Crystal record: ScInTeS5 (P1)

This crystal was derived from In2TeS5 (P1) by replacing 50% of the In by Ga in an ordered pattern, then replacing Ga by Sc.

How was it computed?
Our DFT code relaxed the cell in PBEsol, with our DFT code's soft PAW datasets, plane waves to 420 eV, Gaussian smearing of 0.02 eV. That geometry also served for the hybrid DD-RSH-CAM+SOC (our DFT code). A copy was also relaxed with the hybrid HSE06 (our DFT code).

Computing times, on virtual CPUs of a shared AMD EPYC server
Method | k-points | One run
PBEsol (our DFT code) | 5×6×5 | 1.8 min on 1 CPU
r2SCAN (our DFT code) | 5×6×5 | 75 s on 1 CPU
DD-RSH-CAM+SOC (our DFT code) | 3×3×3 | 6 min on 2 CPUs
HSE06 (our DFT code) | 3×3×3 | 84 s on 1 CPU
HSE06 (VASP) | 3×3×3 | not given
One run is the wall time to compute the 8-atom cell from scratch, at fixed geometry with those k-points, plus any analysis of its bands, orbitals and charges, which differs between methods. One run of DD-RSH-CAM+SOC (our DFT code) leaves out the run for its permittivity. Semilocal runs correct the energies, forces and stresses of HSE06 (our DFT code) and HSE06 (VASP) for a coarse k-mesh, and a single run's time leaves them out.

The formation energy's elemental references include the S8 molecule. DD-RSH-CAM is a range-separated dielectric-dependent hybrid on PBE, with full exact exchange at short range and a share 1/ε∞ at long range. Its range is here the published mean, and isn't fitted. By the cell's electronic permittivity in r2SCAN, 1/ε∞ is 16.2%. The HSE06 k-mesh is coarse, which can put its gap about 0.05 eV off.

What does the calculation predict?
Property | PBEsol | HSE06 | DD-RSH-CAM+SOC
Band gap (eV) | 1.54 | 2.65 | 2.70
Formation energy (eV/atom) | −0.656 | −0.749 | n/a
Volume per atom (Å³) | 27.45 | 29.39 | n/a
Mean static permittivity | 16.4 | n/a | n/a

In PBEsol the gap is indirect; the valence edge is mainly S p; the conduction edge is mainly S p, Te p and Sc d. Local-orbital LDA in the program CP2K has no result, as its relaxation didn't settle in 14 steps. TM in the program VASP has no result, as its relaxation didn't settle in 14 steps.

What is known of its stability?
At 0 K, PBEsol finds no imaginary vibration at the zone centre.

Where are the atoms?
The crystal is triclinic (P1). Its primitive cell in POSCAR format:
ScInTeS5
1.0
6.6292 -0.0624 -0.3526
-3.2951 5.7228 0.2998
-0.8842 -3.2106 5.7959
S Sc In Te
5 1 1 1
Direct
0.2449 0.4131 0.4347
0.2191 0.9 0.7559
0.3422 0.9442 0.287
0.6712 0.6461 0.022
0.9125 0.2471 0.8877
0.0466 0.0122 0.0442
0.2925 0.6189 0.8783
0.0171 0.5688 0.3065